Relaxed structures: In4PAs3

In In4PAs3, one In atom in 16 (next to 2 As and 2 P) was replaced by Be, Ga or Cd. All runs used one cell of 32 atoms, in which the atoms and the lattice relaxed.

Be substituting for In (next to 2 As and 2 P) in In4PAs3 (P-4m2), 1 in 16, relaxed in PBEsol (VASP):
32
Lattice="0 8.4321 0 -8.4084 0 0 4.2042 4.216 12.0083" pbc="T T T"
As -8.36 4.216 0.085
As -4.253 4.216 0.085
In -4.295 2.069 1.606
In 0.091 2.069 1.606
In -4.295 6.363 1.606
In 0.091 6.363 1.606
As -2.102 2.098 3.041
As -2.102 6.334 3.041
As -6.306 1.879 3.271
As -6.306 6.553 3.271
In -6.306 4.216 4.509
In -2.102 4.216 4.588
Be -6.306 8.432 4.621
In -2.102 8.432 4.618
P -4.409 8.432 5.806
P 0.204 8.432 5.806
P -4.225 4.216 6.006
P 0.021 4.216 6.006
In -4.25 6.399 7.343
In 0.046 6.399 7.343
In -4.25 10.465 7.343
In 0.046 10.465 7.343
As -2.102 6.364 8.865
As -2.102 10.5 8.865
As 2.102 6.352 8.98
As 2.102 10.512 8.98
In -2.102 4.216 10.375
In 2.102 4.216 10.481
In -2.102 8.432 10.466
In 2.102 8.432 10.579
As -4.172 4.216 11.994
As -0.032 4.216 11.994

Ga substituting for In (next to 2 As and 2 P) in In4PAs3 (P-4m2), 1 in 16, relaxed in PBEsol (VASP):
32
Lattice="0 8.513 0 -8.502 0 0 4.251 4.2565 12.0025" pbc="T T T"
As -8.472 4.257 0.049
As -4.281 4.257 0.049
In -4.283 2.101 1.556
In 0.032 2.101 1.556
In -4.283 6.412 1.556
In 0.032 6.412 1.556
As -2.126 2.13 3.046
As -2.126 6.383 3.046
As -6.377 2.026 3.15
As -6.377 6.487 3.15
In -6.377 4.257 4.574
In -2.126 4.257 4.583
Ga -6.377 8.513 4.587
In -2.126 8.513 4.568
P -4.354 8.513 5.91
P 0.103 8.513 5.91
P -4.256 4.257 6.006
P 0.005 4.257 6.006
In -4.282 6.412 7.394
In 0.031 6.412 7.394
In -4.282 10.614 7.394
In 0.031 10.614 7.394
As -2.126 6.413 8.898
As -2.126 10.613 8.898
As 2.126 6.402 8.974
As 2.126 10.624 8.974
In -2.126 4.257 10.406
In 2.126 4.257 10.477
In -2.126 8.513 10.471
In 2.126 8.513 10.54
As -4.231 4.257 11.983
As -0.02 4.257 11.983

Cd substituting for In (next to 2 As and 2 P) in In4PAs3 (P-4m2), 1 in 16, relaxed in PBEsol (VASP):
32
Lattice="0 8.486 0 -8.5205 0 0 4.2603 4.243 12.133" pbc="T T T"
As -4.246 8.486 0.015
As -0.014 8.486 0.015
In -4.276 2.137 1.559
In 0.015 2.137 1.559
In -4.276 6.349 1.559
In 0.015 6.349 1.559
As -6.39 2.089 3.087
As -2.13 2.114 3.085
As -6.39 6.397 3.087
As -2.13 6.373 3.085
In -6.39 4.243 4.594
In -2.13 4.243 4.625
Cd -6.39 8.486 4.688
In -2.13 8.486 4.665
P -4.265 4.243 6.057
P 0.005 4.243 6.057
P -4.256 8.486 6.065
P -0.005 8.486 6.065
In -4.244 6.378 7.491
In -0.016 6.378 7.491
In -4.244 10.594 7.491
In -0.016 10.594 7.491
As 2.13 6.356 9.023
As 2.13 10.616 9.023
As -2.13 6.345 9.063
As -2.13 10.627 9.063
In -2.13 4.243 10.628
In 2.13 4.243 10.582
In -2.13 8.486 10.582
In 2.13 8.486 10.555
As 0.012 8.486 12.112
As 4.248 8.486 12.112

Cd substituting for In (next to 2 As and 2 P) in In4PAs3 (P-4m2), 1 in 16, relaxed in r2SCAN (VASP):
32
Lattice="0 8.5158 0 -8.5526 0 0 4.2763 4.2579 12.1834" pbc="T T T"
As -4.263 8.516 0.012
As -0.013 8.516 0.012
In -4.289 2.144 1.562
In 0.013 2.144 1.562
In -4.289 6.372 1.562
In 0.013 6.372 1.562
As -6.414 2.109 3.088
As -2.138 2.122 3.095
As -6.414 6.407 3.088
As -2.138 6.394 3.095
In -6.414 4.258 4.619
In -2.138 4.258 4.64
Cd -6.414 8.516 4.702
In -2.138 8.516 4.679
P -4.279 4.258 6.084
P 0.002 4.258 6.084
P -4.263 8.516 6.098
P -0.013 8.516 6.098
In -4.26 6.401 7.528
In -0.016 6.401 7.528
In -4.26 10.631 7.528
In -0.016 10.631 7.528
As -2.138 6.369 9.104
As 2.138 6.378 9.064
As -2.138 10.663 9.104
As 2.138 10.654 9.064
In 2.138 4.258 10.628
In -2.138 8.516 10.629
In 2.138 8.516 10.599
In -2.138 4.258 10.67
As 0.013 8.516 12.161
As 4.263 8.516 12.161

Cd substituting for In (next to 2 As and 2 P) in In4PAs3 (P-4m2), 1 in 16, relaxed in PBE+D3(BJ) (CP2K):
32
Lattice="0 8.5412 0 -8.5808 0 0 4.2904 4.2706 12.2226" pbc="T T T"
As -4.275 8.541 0.015
As -0.015 8.541 0.015
In -4.306 2.152 1.572
In 0.015 2.152 1.572
In -4.306 6.39 1.572
In 0.015 6.39 1.572
As -6.436 2.104 3.112
As -2.145 2.127 3.11
As -6.436 6.438 3.112
As -2.145 6.415 3.11
In -6.436 4.271 4.635
In -2.145 4.271 4.662
Cd -6.436 8.541 4.719
In -2.145 8.541 4.703
P -4.294 4.271 6.101
P 0.004 4.271 6.101
P -4.282 8.541 6.112
P -0.008 8.541 6.112
In -4.273 6.419 7.544
In -0.018 6.419 7.544
In -4.273 10.663 7.544
In -0.018 10.663 7.544
As -2.145 6.386 9.127
As 2.145 6.397 9.085
As -2.145 10.697 9.127
As 2.145 10.686 9.085
In 2.145 8.541 10.629
In -2.145 4.271 10.707
In 2.145 4.271 10.658
In -2.145 8.541 10.659
As 0.013 8.541 12.2
As 4.278 8.541 12.2
